Relaxed structures: Si3N4

In Si3N4, one Si atom in 12 (site 2 of 2) was replaced by Al, Ga or Ge. All runs used one cell of 28 atoms, in which the atoms and the lattice relaxed.

Ga substituting for Si (site 2 of 2) in Si3N4 (P31c), 1 in 12, spin-polarized, relaxed in PBE (VASP):
28
Lattice="0.0052 -0.0026 5.664 7.9271 -0.0114 0.007 -3.9734 6.8251 -0.0066" pbc="T T T"
N -0.016 4.523 0.835
Si 1.378 3.497 1.108
Si -1.625 3.894 1.131
Si 0.189 6.234 1.114
N 2.663 4.688 1.311
N -1.468 6.778 1.325
N -1.237 2.244 1.434
N -2.301 4.51 2.645
N 1.033 6.492 2.649
N 1.241 2.654 2.652
Si -2.337 6.247 2.746
N 7.905 0.022 2.78
Si -0.288 1.796 2.787
Si 2.59 5.682 2.761
N 3.987 2.255 3.639
Si 4.164 0.533 3.932
Si 2.397 2.921 3.943
Si 5.356 3.32 3.93
N 2.485 0.058 4.117
N -1.238 2.259 4.117
N 2.768 4.634 4.146
N 4.885 0.22 5.464
N 1.746 2.347 5.489
N 5.151 4.1 5.502
Si 1.707 0.584 5.592
Ga 6.556 1.093 5.629
Si 3.68 5.04 5.6
N -3.861 6.736 5.602
